Relaxed structures: Mg2Sc2MnS6

Films of Mg2Sc2MnS6 with (110) faces were cut to different thicknesses. Each has the bulk's composition, and bare surfaces. Indices refer to the conventional cell of the ordered crystal (C2/m). The in-plane lattice was held at the bulk's, and all atoms relaxed.

The (110) surface of Mg2Sc2MnS6 (C2/m), 5.2 Å film, spin-polarized, relaxed in HSE06:
11
Lattice="6.3691 -0.0025 0 -1.0299 6.3473 0 0 0 17.3475" pbc="T T F"
S 0.062 4.157 6.321
Sc 0.879 6.25 7.062
S 3.12 2.14 7.3
Mg 4.545 4.239 7.854
S -0.025 0.453 8.471
Mn 1.129 2.851 8.674
S 2.282 5.248 8.876
Mg 4.081 1.46 9.494
S 5.506 3.559 10.047
Sc 0.349 5.799 10.286
S 2.195 1.545 11.026

The (110) surface of Mg2Sc2MnS6 (C2/m), 5.2 Å film, spin-polarized, relaxed in PBEsol:
11
Lattice="6.3261 0 0 -1.0205 6.2538 0 0 0 17.3475" pbc="T T F"
S 0.168 3.99 6.421
Sc 0.895 6.156 7.082
S 3.084 2.137 7.298
Mg 4.536 4.18 7.862
S -0.035 0.449 8.429
Mn 1.122 2.809 8.674
S 2.279 5.17 8.918
Mg 4.034 1.438 9.486
S 5.486 3.482 10.05
Sc 0.329 5.716 10.265
S 2.076 1.628 10.926

The (110) surface of Mg2Sc2MnS6 (C2/m), 5.2 Å film, spin-polarized, relaxed in r2SCAN:
11
Lattice="6.3732 -0.0017 0 -1.0298 6.3398 0 0 0 17.3475" pbc="T T F"
S 0.077 4.122 6.346
Sc 0.882 6.241 7.058
S 3.117 2.149 7.303
Mg 4.542 4.238 7.859
S -0.025 0.455 8.462
Mn 1.13 2.848 8.674
S 2.284 5.24 8.885
Mg 4.09 1.456 9.489
S 5.516 3.545 10.045
Sc 0.347 5.794 10.29
S 2.182 1.573 11.001

The (110) surface of Mg2Sc2MnS6 (C2/m), 10.4 Å film, spin-polarized, relaxed in HSE06:
22
Lattice="6.3691 -0.0025 0 -1.0299 6.3473 0 0 0 22.5673" pbc="T T F"
S -0.006 4.227 6.245
Sc 0.933 6.302 7.093
S 3.173 2.171 7.283
Mg 4.43 4.366 7.784
Mn 1.045 3.069 8.181
S -0.006 0.545 8.303
S 2.208 5.296 8.917
Mg 4.214 1.315 9.485
S 5.54 3.58 9.895
Sc 0.064 5.935 10.494
S 2.212 1.793 10.953
S 5.388 0.411 11.615
Sc 0.137 2.619 12.074
S 1.03 4.972 12.673
Mg 3.386 0.889 13.083
S 4.362 3.255 13.651
S 1.237 1.661 14.264
Mn -0.844 5.484 14.387
Mg 2.14 4.185 14.783
S 4.427 0.033 15.284
Sc 5.637 2.249 15.474
S 0.207 4.327 16.322

The (110) surface of Mg2Sc2MnS6 (C2/m), 10.4 Å film, spin-polarized, relaxed in PBEsol:
22
Lattice="6.3261 0 0 -1.0205 6.2538 0 0 0 22.5673" pbc="T T F"
S 0.037 4.122 6.29
Sc 0.933 6.22 7.135
S 3.128 2.175 7.313
Mg 4.413 4.334 7.811
Mn 1.042 3.055 8.187
S -0.01 0.567 8.317
S 2.185 5.194 8.957
Mg 4.181 1.309 9.505
S 5.536 3.515 9.886
Sc 0.078 5.849 10.5
S 2.198 1.804 10.958
S 5.351 0.371 11.609
Sc 0.124 2.579 12.067
S 0.993 4.913 12.681
Mg 3.369 0.865 13.063
S 4.344 3.234 13.61
S 1.233 1.608 14.25
Mn -0.839 5.373 14.38
Mg 2.116 4.094 14.757
S 4.422 -0.001 15.254
Sc 5.596 2.208 15.433
S 0.166 4.306 16.278

The (110) surface of Mg2Sc2MnS6 (C2/m), 10.4 Å film, spin-polarized, relaxed in r2SCAN:
22
Lattice="6.3732 -0.0017 0 -1.0298 6.3398 0 0 0 22.5673" pbc="T T F"
S -0.003 4.2 6.252
Sc 0.93 6.295 7.086
S 3.16 2.18 7.286
Mg 4.426 4.365 7.787
Mn 1.04 3.072 8.173
S -0.012 0.548 8.294
S 2.203 5.282 8.917
Mg 4.218 1.312 9.484
S 5.545 3.569 9.888
Sc 0.063 5.926 10.495
S 2.215 1.8 10.949
S 5.39 0.402 11.619
Sc 0.139 2.618 12.072
S 1.03 4.973 12.679
Mg 3.387 0.89 13.083
S 4.373 3.26 13.651
S 1.244 1.655 14.274
Mn -0.838 5.472 14.395
Mg 2.15 4.176 14.78
S 4.445 0.022 15.281
Sc 5.645 2.247 15.481
S 0.205 4.343 16.316

The (110) surface of Mg2Sc2MnS6 (C2/m), 15.7 Å film, spin-polarized, relaxed in HSE06:
33
Lattice="6.3691 -0.0025 0 -1.0299 6.3473 0 0 0 27.7871" pbc="T T F"
S -0.002 4.233 6.218
Sc 0.922 6.313 7.064
S 3.165 2.179 7.244
Mg 4.436 4.367 7.76
Mn 1.047 3.079 8.165
S -0.017 0.537 8.293
S 2.211 5.312 8.883
Mg 4.205 1.333 9.449
S 5.545 3.568 9.863
Sc 0.085 5.929 10.457
S 2.193 1.813 10.885
S 5.409 0.382 11.658
Sc 0.123 2.649 12.114
S 1.124 4.998 12.606
Mg 3.278 1.008 13.016
S 4.403 3.286 13.502
Mn 5.442 5.7 13.894
S 1.141 1.769 14.285
Mg 2.266 4.048 14.771
S 4.42 0.058 15.181
Sc 5.421 2.406 15.673
S 0.135 4.674 16.129
S 3.351 3.243 16.902
Sc 4.429 5.475 17.33
S -0.001 1.488 17.924
Mg 1.339 3.723 18.338
S 2.303 6.091 18.904
S 5.561 4.519 19.494
Mn 4.497 1.977 19.622
Mg 1.108 0.689 20.027
S 2.379 2.877 20.543
Sc 3.592 5.09 20.723
S 5.546 0.822 21.569

The (110) surface of Mg2Sc2MnS6 (C2/m), 15.7 Å film, spin-polarized, relaxed in PBEsol:
33
Lattice="6.3261 0 0 -1.0205 6.2538 0 0 0 27.7871" pbc="T T F"
S 0.045 4.118 6.299
Sc 0.921 6.222 7.142
S 3.122 2.173 7.307
Mg 4.419 4.321 7.82
Mn 1.052 3.062 8.208
S -0.023 0.543 8.344
S 2.189 5.203 8.959
Mg 4.173 1.314 9.503
S 5.542 3.493 9.892
Sc 0.089 5.834 10.501
S 2.171 1.818 10.905
S 5.369 0.336 11.702
Sc 0.118 2.602 12.142
S 1.11 4.925 12.634
Mg 3.255 0.997 13.021
S 4.376 3.283 13.486
Mn 5.407 5.619 13.894
S 1.132 1.701 14.301
Mg 2.253 3.986 14.766
S 4.398 0.059 15.153
Sc 5.39 2.382 15.645
S 0.14 4.648 16.085
S 3.338 3.165 16.882
Sc 4.399 5.403 17.286
S -0.034 1.491 17.895
Mg 1.335 3.67 18.284
S 2.299 6.035 18.828
S 5.532 4.44 19.443
Mn 4.456 1.922 19.579
Mg 1.089 0.663 19.967
S 2.387 2.811 20.48
Sc 3.567 5.015 20.645
S 5.463 0.865 21.488

The (110) surface of Mg2Sc2MnS6 (C2/m), 15.7 Å film, spin-polarized, relaxed in r2SCAN:
33
Lattice="6.3732 -0.0017 0 -1.0298 6.3398 0 0 0 27.7871" pbc="T T F"
S 0.005 4.202 6.226
Sc 0.92 6.302 7.058
S 3.155 2.184 7.247
Mg 4.433 4.362 7.763
Mn 1.047 3.079 8.159
S -0.022 0.536 8.285
S 2.207 5.294 8.884
Mg 4.209 1.326 9.449
S 5.552 3.555 9.857
Sc 0.084 5.918 10.458
S 2.196 1.817 10.88
S 5.41 0.369 11.666
Sc 0.123 2.646 12.114
S 1.121 4.995 12.612
Mg 3.28 1.007 13.016
S 4.405 3.295 13.498
Mn 5.446 5.694 13.894
S 1.143 1.755 14.289
Mg 2.268 4.043 14.771
S 4.427 0.056 15.175
Sc 5.425 2.405 15.673
S 0.138 4.682 16.121
S 3.352 3.234 16.907
Sc 4.435 5.473 17.329
S -0.004 1.496 17.93
Mg 1.339 3.725 18.338
S 2.312 6.096 18.903
S 5.57 4.514 19.502
Mn 4.501 1.972 19.628
Mg 1.115 0.689 20.024
S 2.393 2.866 20.54
Sc 3.598 5.089 20.729
S 5.543 0.848 21.561
